Relaxed structures: Hf2Pt2Co2ZnGa

Hydrostatic pressure was applied to Hf2Pt2Co2ZnGa. The atoms and the lattice relaxed at each pressure.

Hf2Pt2Co2ZnGa (P-4m2), spin-polarized, relaxed in r2SCAN (VASP) (doubtful):
{"group": "P-4m2", "cell": {"a": 4.41, "c": 6.236}, "sites": [["Co", "2g", 0, 0.5, 0.2496], ["Ga", "1d", 0, 0, 0.5], ["Hf", "1a", 0, 0, 0], ["Hf", "1c", 0.5, 0.5, 0.5], ["Pt", "2g", 0, 0.5, 0.7484], ["Zn", "1b", 0.5, 0.5, 0]]}

Hf2Pt2Co2ZnGa (P-4m2), at 1.5 GPa, spin-polarized, relaxed in PBEsol (GPAW):
{"group": "P-4m2", "cell": {"a": 4.398, "c": 6.098}, "sites": [["Co", "2g", 0, 0.5, 0.2512], ["Ga", "1d", 0, 0, 0.5], ["Hf", "1a", 0, 0, 0], ["Hf", "1c", 0.5, 0.5, 0.5], ["Pt", "2g", 0, 0.5, 0.7502], ["Zn", "1b", 0.5, 0.5, 0]]}

Hf2Pt2Co2ZnGa (P-4m2), at 1.5 GPa, spin-polarized, relaxed in r2SCAN (VASP) (doubtful):
{"group": "P-4m2", "cell": {"a": 4.398, "c": 6.218}, "sites": [["Co", "2g", 0, 0.5, 0.2496], ["Ga", "1d", 0, 0, 0.5], ["Hf", "1a", 0, 0, 0], ["Hf", "1c", 0.5, 0.5, 0.5], ["Pt", "2g", 0, 0.5, 0.7485], ["Zn", "1b", 0.5, 0.5, 0]]}

Hf2Pt2Co2ZnGa (P-4m2), at 3 GPa, spin-polarized, relaxed in PBEsol (GPAW):
{"group": "P-4m2", "cell": {"a": 4.39, "c": 6.078}, "sites": [["Co", "2g", 0, 0.5, 0.2511], ["Ga", "1d", 0, 0, 0.5], ["Hf", "1a", 0, 0, 0], ["Hf", "1c", 0.5, 0.5, 0.5], ["Pt", "2g", 0, 0.5, 0.7503], ["Zn", "1b", 0.5, 0.5, 0]]}

Hf2Pt2Co2ZnGa (P-4m2), at 3 GPa, spin-polarized, relaxed in r2SCAN (VASP) (doubtful):
{"group": "P-4m2", "cell": {"a": 4.387, "c": 6.202}, "sites": [["Co", "2g", 0, 0.5, 0.2496], ["Ga", "1d", 0, 0, 0.5], ["Hf", "1a", 0, 0, 0], ["Hf", "1c", 0.5, 0.5, 0.5], ["Pt", "2g", 0, 0.5, 0.7485], ["Zn", "1b", 0.5, 0.5, 0]]}

Hf2Pt2Co2ZnGa (P-4m2), at 4.5 GPa, spin-polarized, relaxed in PBEsol (GPAW):
{"group": "P-4m2", "cell": {"a": 4.381, "c": 6.053}, "sites": [["Co", "2g", 0, 0.5, 0.2511], ["Ga", "1d", 0, 0, 0.5], ["Hf", "1a", 0, 0, 0], ["Hf", "1c", 0.5, 0.5, 0.5], ["Pt", "2g", 0, 0.5, 0.7503], ["Zn", "1b", 0.5, 0.5, 0]]}

Hf2Pt2Co2ZnGa (P-4m2), at 4.5 GPa, spin-polarized, relaxed in r2SCAN (VASP) (doubtful):
{"group": "P-4m2", "cell": {"a": 4.376, "c": 6.187}, "sites": [["Co", "2g", 0, 0.5, 0.2496], ["Ga", "1d", 0, 0, 0.5], ["Hf", "1a", 0, 0, 0], ["Hf", "1c", 0.5, 0.5, 0.5], ["Pt", "2g", 0, 0.5, 0.7485], ["Zn", "1b", 0.5, 0.5, 0]]}

Hf2Pt2Co2ZnGa (P-4m2), at 6 GPa, spin-polarized, relaxed in PBEsol (GPAW):
{"group": "P-4m2", "cell": {"a": 4.469, "c": 5.747}, "sites": [["Co", "2g", 0, 0.5, 0.2523], ["Ga", "1d", 0, 0, 0.5], ["Hf", "1a", 0, 0, 0], ["Hf", "1c", 0.5, 0.5, 0.5], ["Pt", "2g", 0, 0.5, 0.7503], ["Zn", "1b", 0.5, 0.5, 0]]}

Hf2Pt2Co2ZnGa (P-4m2), at 6 GPa, spin-polarized, relaxed in r2SCAN (VASP) (doubtful):
{"group": "P-4m2", "cell": {"a": 4.365, "c": 6.172}, "sites": [["Co", "2g", 0, 0.5, 0.2496], ["Ga", "1d", 0, 0, 0.5], ["Hf", "1a", 0, 0, 0], ["Hf", "1c", 0.5, 0.5, 0.5], ["Pt", "2g", 0, 0.5, 0.7486], ["Zn", "1b", 0.5, 0.5, 0]]}
